Relaxed structures: Pb3Cd3S2Te4

In Pb3Cd3S2Te4, every Cd atom was replaced by Zn, Sn or Hg. Each began in the structure of Pb3Cd3S2Te4, and the atoms and the lattice relaxed within its symmetry.

Pb3Cd3S2Te4 (P4mm), unstable to distortion according to a learned potential, relaxed in PBEsol (VASP):
{"group": "P4mm", "cell": {"a": 4.307, "c": 18.196}, "sites": [["Cd", "1a", 0, 0, 0.3247], ["Cd", "1a", 0, 0, 0.6771], ["Cd", "1a", 0, 0, 0.9758], ["Pb", "1b", 0.5, 0.5, 0.1697], ["Pb", "1b", 0.5, 0.5, 0.5189], ["Pb", "1b", 0.5, 0.5, 0.8206], ["S", "1a", 0, 0, 0.8216], ["S", "1b", 0.5, 0.5, 0.6724], ["Te", "1a", 0, 0, 0.1604], ["Te", "1a", 0, 0, 0.5185], ["Te", "1b", 0.5, 0.5, 0.3439], ["Te", "1b", 0.5, 0.5, 0.9963]]}

Pb3Zn3S2Te4 (P4mm), unstable to distortion according to a learned potential, relaxed in PBEsol (VASP):
{"group": "P4mm", "cell": {"a": 4.04, "c": 20.135}, "sites": [["Pb", "1b", 0.5, 0.5, 0.1342], ["Pb", "1b", 0.5, 0.5, 0.5062], ["Pb", "1b", 0.5, 0.5, 0.8144], ["S", "1a", 0, 0, 0.8166], ["S", "1b", 0.5, 0.5, 0.6834], ["Te", "1a", 0, 0, 0.1953], ["Te", "1a", 0, 0, 0.561], ["Te", "1b", 0.5, 0.5, 0.3516], ["Te", "1b", 0.5, 0.5, 0.9747], ["Zn", "1a", 0, 0, 0.3285], ["Zn", "1a", 0, 0, 0.693], ["Zn", "1a", 0, 0, 0.941]]}

Pb3Hg3S2Te4 (P4mm), unstable to distortion according to a learned potential, relaxed in PBEsol (VASP):
{"group": "P4mm", "cell": {"a": 4.319, "c": 18.31}, "sites": [["Hg", "1a", 0, 0, 0.3342], ["Hg", "1a", 0, 0, 0.6735], ["Hg", "1a", 0, 0, 0.9932], ["Pb", "1b", 0.5, 0.5, 0.1677], ["Pb", "1b", 0.5, 0.5, 0.5203], ["Pb", "1b", 0.5, 0.5, 0.8142], ["S", "1a", 0, 0, 0.8114], ["S", "1b", 0.5, 0.5, 0.6672], ["Te", "1a", 0, 0, 0.1659], ["Te", "1a", 0, 0, 0.5176], ["Te", "1b", 0.5, 0.5, 0.3425], ["Te", "1b", 0.5, 0.5, 0.9922]]}

Pb3Zn3S2Te4 (P4mm), held on the lattice of Pb3Cd3S2Te4, relaxed in r2SCAN (VASP):
{"group": "P4mm", "cell": {"a": 4.366, "c": 18.514}, "sites": [["Pb", "1b", 0.5, 0.5, 0.1665], ["Pb", "1b", 0.5, 0.5, 0.5217], ["Pb", "1b", 0.5, 0.5, 0.8161], ["S", "1a", 0, 0, 0.8174], ["S", "1b", 0.5, 0.5, 0.6761], ["Te", "1a", 0, 0, 0.1689], ["Te", "1a", 0, 0, 0.5461], ["Te", "1b", 0.5, 0.5, 0.3422], ["Te", "1b", 0.5, 0.5, 0.9911], ["Zn", "1a", 0, 0, 0.3124], ["Zn", "1a", 0, 0, 0.6867], ["Zn", "1a", 0, 0, 0.9548]]}

Pb3Zn3S2Te4 (P4mm), held on the lattice of Pb3Cd3S2Te4, relaxed in PBEsol (VASP):
{"group": "P4mm", "cell": {"a": 4.307, "c": 18.196}, "sites": [["Pb", "1b", 0.5, 0.5, 0.1671], ["Pb", "1b", 0.5, 0.5, 0.5193], ["Pb", "1b", 0.5, 0.5, 0.8179], ["S", "1a", 0, 0, 0.819], ["S", "1b", 0.5, 0.5, 0.6748], ["Te", "1a", 0, 0, 0.1634], ["Te", "1a", 0, 0, 0.5437], ["Te", "1b", 0.5, 0.5, 0.3413], ["Te", "1b", 0.5, 0.5, 0.9924], ["Zn", "1a", 0, 0, 0.3118], ["Zn", "1a", 0, 0, 0.6873], ["Zn", "1a", 0, 0, 0.962]]}
